Relaxed structures: MgV2O4

In MgV2O4, one Mg atom in 4 (4-fold site) was replaced by Al or Au. All runs used one cell of 28 atoms, in which the atoms and the lattice relaxed.

MgV2O4 (R3m), spin-polarized, relaxed in r2SCAN+rVV10:
{"group": "R3m", "cell": {"a": 5.864, "c": 14.715}, "sites": [["Mg", "3a", 0, 0, 0.003], ["Mg", "3a", 0, 0, 0.622], ["O", "3a", 0, 0, 0.2423], ["O", "3a", 0, 0, 0.7572], ["O", "9b", 0.0129, 0.5065, 0.7572], ["O", "9b", 0.18, 0.3601, 0.5821], ["V", "3a", 0, 0, 0.3751], ["V", "9b", 0.0141, 0.507, 0.5016]]}

MgV2O4 (R3m), spin-polarized, relaxed in HSE06:
{"group": "R3m", "cell": {"a": 5.944, "c": 14.583}, "sites": [["Mg", "3a", 0, 0, 0.3764], ["Mg", "3a", 0, 0, 0.9997], ["O", "3a", 0, 0, 0.2378], ["O", "3a", 0, 0, 0.7562], ["O", "9b", 0.0239, 0.5119, 0.7542], ["O", "9b", 0.1749, 0.3497, 0.5776], ["V", "3a", 0, 0, 0.6203], ["V", "9b", 0.1694, 0.3388, 0.8307]]}

Al substituting for Mg (4-fold site) in MgV2O4 (R3m), 1 in 4, spin-polarized, relaxed in r2SCAN:
28
Lattice="-5.8558 0 0 -2.9279 5.0713 0 0 -3.3809 -9.8063" pbc="T T T"
Mg -5.856 0 -9.212
O -5.856 -1.815 -8.534
O -7.428 0.907 -8.534
O -4.284 0.907 -8.534
O -2.928 -1.69 -8.447
V -2.928 0.058 -7.355
V -7.37 2.507 -7.355
V -4.341 2.507 -7.355
O -4.325 -0.884 -6.207
O -1.53 -0.884 -6.207
O -5.856 1.767 -6.207
O -2.928 1.69 -6.093
V -5.856 0 -5.569
Mg -2.928 -1.69 -4.931
Al -2.928 1.69 -4.258
O -2.928 -0.012 -3.718
O -7.31 2.542 -3.718
O -4.402 2.542 -3.718
O -5.856 0 -3.639
V -4.391 -0.845 -2.497
V -1.464 -0.845 -2.497
V -5.856 1.691 -2.497
O -5.856 3.381 -1.42
O -4.455 0.809 -1.312
O -1.401 0.809 -1.312
O -2.928 3.454 -1.312
V -2.928 1.69 -0.59
Mg -5.856 0 -0.009

Al substituting for Mg (4-fold site) in MgV2O4 (R3m), 1 in 4, spin-polarized, relaxed in PBEsol:
28
Lattice="-5.8212 0 0 -2.9106 5.0413 0 0 -3.3609 -9.7958" pbc="T T T"
Mg -5.821 0 -9.193
O -5.821 -1.807 -8.509
O -2.911 -1.68 -8.454
O -7.387 0.904 -8.509
O -4.256 0.904 -8.509
V -2.911 0.046 -7.348
V -7.316 2.498 -7.348
V -4.326 2.498 -7.348
O -4.307 -0.875 -6.219
O -1.515 -0.875 -6.219
O -5.821 1.749 -6.219
O -2.911 1.68 -6.088
V -5.821 0 -5.551
Mg -2.911 -1.68 -4.926
Al -2.911 1.68 -4.253
O -2.911 -0.022 -3.702
O -7.257 2.532 -3.702
O -4.385 2.532 -3.702
O -5.821 0 -3.642
V -4.366 -0.84 -2.486
V -1.455 -0.84 -2.486
V -5.821 1.681 -2.486
O -5.821 3.361 -1.404
O -4.42 0.809 -1.332
O -1.401 0.809 -1.332
O -2.911 3.424 -1.332
V -2.911 1.68 -0.585
Mg -5.821 0 -0.01

Al substituting for Mg (4-fold site) in MgV2O4 (R3m), 1 in 4, spin-polarized, relaxed in r2SCAN+rVV10:
28
Lattice="-5.8412 0 0 -2.9206 5.0586 0 0 -3.3724 -9.7876" pbc="T T T"
Mg -5.841 0 -9.199
O -5.841 -1.809 -8.521
O -7.408 0.905 -8.521
O -4.274 0.905 -8.521
O -2.921 -1.686 -8.428
V -2.921 0.059 -7.341
V -7.353 2.5 -7.341
V -4.33 2.5 -7.341
O -4.313 -0.882 -6.195
O -1.528 -0.882 -6.195
O -5.841 1.764 -6.195
O -2.921 1.686 -6.079
V -5.841 0 -5.56
Mg -2.921 -1.686 -4.922
Al -2.921 1.686 -4.248
O -2.921 -0.013 -3.711
O -7.29 2.536 -3.711
O -4.392 2.536 -3.711
O -5.841 0 -3.635
V -4.381 -0.843 -2.492
V -1.46 -0.843 -2.492
V -5.841 1.686 -2.492
O -5.841 3.372 -1.415
O -4.443 0.807 -1.308
O -1.398 0.807 -1.308
O -2.921 3.444 -1.308
V -2.921 1.686 -0.583
Mg -5.841 0 -0.011

Au substituting for Mg (4-fold site) in MgV2O4 (R3m), 1 in 4, spin-polarized, relaxed in r2SCAN:
28
Lattice="-5.8824 0 0 -2.9412 5.0943 0 0 -3.3962 -10.0791" pbc="T T T"
Mg -2.941 1.698 -10.038
Mg -5.882 0 -9.434
O -2.941 -1.698 -8.852
O -5.882 -1.811 -8.777
O -7.451 0.906 -8.777
O -4.314 0.906 -8.777
V -4.366 -2.521 -7.668
V -1.516 -2.521 -7.668
V -2.941 -0.052 -7.668
O -2.941 1.698 -6.794
O -4.336 -0.893 -6.387
O -1.546 -0.893 -6.387
O -5.882 1.785 -6.387
V -5.882 0 -5.637
Mg -5.882 3.396 -5.022
Au -2.941 1.698 -4.757
O -5.882 0 -3.663
O -2.941 -0.194 -3.533
O -7.185 2.644 -3.533
O -4.58 2.644 -3.533
V -5.882 1.732 -2.497
V -7.324 4.228 -2.497
V -4.441 4.228 -2.497
O -4.493 0.802 -1.321
O -1.389 0.802 -1.321
O -5.882 3.396 -1.343
O -2.941 3.49 -1.321
V -2.941 1.698 -0.732

Au substituting for Mg (4-fold site) in MgV2O4 (R3m), 1 in 4, spin-polarized, relaxed in PBEsol:
28
Lattice="-5.8175 0 0 -2.9087 5.0381 0 0 -3.3587 -10.1142" pbc="T T T"
Mg -2.909 1.679 -10.075
Mg -5.817 0 -9.488
O -2.909 -1.679 -8.909
O -5.817 -1.793 -8.783
O -7.371 0.897 -8.783
O -4.264 0.897 -8.783
V -4.312 -2.49 -7.692
V -1.505 -2.49 -7.692
V -2.909 -0.058 -7.692
O -2.909 1.679 -6.806
O -4.299 -0.877 -6.435
O -1.518 -0.877 -6.435
O -5.817 1.753 -6.435
V -5.817 0 -5.645
Mg -5.817 3.359 -5.023
Au -2.909 1.679 -4.778
O -5.817 0 -3.691
O -2.909 -0.175 -3.543
O -7.12 2.606 -3.543
O -4.515 2.606 -3.543
V -5.817 1.691 -2.512
V -7.261 4.192 -2.512
V -4.374 4.192 -2.512
O -5.817 3.359 -1.369
O -4.436 0.798 -1.313
O -1.382 0.798 -1.313
O -2.909 3.442 -1.313
V -2.909 1.679 -0.714

Au substituting for Mg (4-fold site) in MgV2O4 (R3m), 1 in 4, spin-polarized, relaxed in r2SCAN+rVV10:
28
Lattice="-5.8631 0 0 -2.9316 5.0776 0 0 -3.3851 -10.0632" pbc="T T T"
Mg -2.932 1.693 -10.022
Mg -5.863 0 -9.422
O -5.863 -1.804 -8.765
O -2.932 -1.693 -8.841
O -7.426 0.902 -8.765
O -4.301 0.902 -8.765
V -4.35 -2.512 -7.655
V -1.513 -2.512 -7.655
V -2.932 -0.054 -7.655
O -2.932 1.693 -6.785
O -4.322 -0.89 -6.375
O -1.541 -0.89 -6.375
O -5.863 1.78 -6.375
V -5.863 0 -5.624
Mg -5.863 3.385 -5.012
Au -2.932 1.693 -4.754
O -5.863 0 -3.654
O -2.932 -0.189 -3.53
O -7.165 2.633 -3.53
O -4.561 2.633 -3.53
V -5.863 1.725 -2.493
V -7.301 4.215 -2.493
V -4.425 4.215 -2.493
O -4.479 0.799 -1.317
O -1.384 0.799 -1.317
O -5.863 3.385 -1.34
O -2.932 3.48 -1.317
V -2.932 1.693 -0.728

Au substituting for Mg (4-fold site) in MgV2O4 (R3m), 1 in 4, spin-polarized, relaxed in HSE06:
28
Lattice="-5.937 0 0 -2.9685 5.1416 0 0 -3.4277 -9.9793" pbc="T T T"
Mg -2.968 1.714 -9.968
Mg -5.937 0 -9.305
O -5.937 -1.84 -8.72
O -2.968 -1.714 -8.691
O -7.531 0.92 -8.72
O -4.343 0.92 -8.72
V -4.462 -2.576 -7.591
V -1.475 -2.576 -7.591
V -2.968 0.011 -7.591
O -2.968 1.714 -6.673
O -4.382 -0.898 -6.348
O -1.555 -0.898 -6.348
O -5.937 1.795 -6.348
V -5.937 0 -5.609
Mg -2.968 -1.714 -5.02
Au -2.968 1.714 -4.622
O -5.937 0 -3.6
O -2.968 -0.226 -3.498
O -7.226 2.684 -3.498
O -4.648 2.684 -3.498
V -5.937 1.777 -2.464
V -7.367 4.253 -2.464
V -4.507 4.253 -2.464
O -4.528 0.813 -1.333
O -1.409 0.813 -1.333
O -5.937 3.428 -1.315
O -2.968 3.515 -1.333
V -2.968 1.714 -0.696
